Ti2NbAl3 (P-6m2)

The starting structure is that of Ti (P6_3/mmc), with 1/2 of the Ti replaced by Al and 1/6 of the Ti replaced by Nb in one ordered arrangement.

Method
The DFT code relaxed the cell in PBEsol, with the DFT code's soft PAW datasets, plane waves to 420 eV, Gaussian smearing of 0.1 eV. A copy was also relaxed with the machine-learned potential MACE-MPA-0.

Computing times, on virtual CPUs of a shared Intel Xeon server
Method | k-points | One run
PBEsol | 14×14×3 | 51 s on 1 CPU
r2SCAN | 14×14×3 | 77 s on 1 CPU
HSE06 | 11×11×3 | 68 s on 4 CPUs
MACE-MPA-0 | n/a | under 1 s on 1 CPU
One run is the wall time to compute the 6-atom cell from scratch, at fixed geometry with those k-points, plus any analysis of its bands, orbitals and charges, which differs between methods.

PBEsol: This metal's shear constants change too much with the k-mesh or smearing to give. The plasma energy is the unscreened one, from the bands' slopes on the Fermi surface, which was sampled on a fine grid of its own, and not on the k-mesh. It is not the plasmon's energy, which is shifted by transitions between bands. Among metals that have been measured, Drude fits to optical data mostly come within 10% of such values for simple and noble metals. They are up to about 40% lower for transition metals and their compounds, and lower still for strongly correlated ones. The mean over directions is a root mean square, and can be far from the value in any one direction: here the values in the basal plane and along c differ by a factor of up to 2.1. The resistivity is only the part that phonons cause in a perfect, ordered crystal, by the Boltzmann equation with harmonic phonons and no thermal expansion. In tests, half of 74 compounds measured 1.1 to 2 times r2SCAN's value, or 1.2 to 2.1 times PBEsol's, in part from their defects. A quarter measured more, carbides often several times as much, and a few about a third less than was computed. With a mean free path under about 3 nm a real metal's resistivity begins to saturate. That is left out, and may be why PBEsol puts titanium's and vanadium's about 25% high. Vanadium's is 60% high in r2SCAN, which makes its coupling too strong. The mean over directions is the inverse of the mean conductivity, and is near a polycrystal's value.

Structure
Hexagonal, P-6m2 (No. 187), with a = 2.873 Å, c = 13.839 Å
Al 2g (0, 0, 0.1685), 1b (0, 0, 1/2)
Ti 2i (2/3, 1/3, 0.3335)
Nb 1e (2/3, 1/3, 0)

Properties
Method | Formation energy (eV/atom) | Volume per atom (Å³) | Resistivity from phonons at 300 K (mean over directions), in μΩ cm | Drude plasma energy (mean over directions), in eV
PBEsol | −0.228 | 16.49 | 58.8 | 4.25
MACE-MPA-0 | −0.246 | 16.77 | n/a | n/a

It has no band gap in PBEsol. It has none in HSE06 either.

Stability
At 0 K, PBEsol finds no imaginary vibration in a supercell of 300 atoms.